Relaxed structures: GaSb

In GaSb, one Ga atom in 16 was replaced by Zn or In. All runs used one cell of 32 atoms, in which the atoms and the lattice relaxed.

In substituting for Ga in GaSb (F-43m), 1 in 16, relaxed in PBE:
{"group": "I-43m", "cell": {"a": 12.493}, "sites": [["Ga", "6b", 0, 0, 0.5], ["Ga", "24g", 0.0003, 0.2518, 0.2518], ["In", "2a", 0, 0, 0], ["Sb", "8c", 0.1309, 0.1309, 0.1309], ["Sb", "24g", 0.124, 0.124, 0.6253]]}
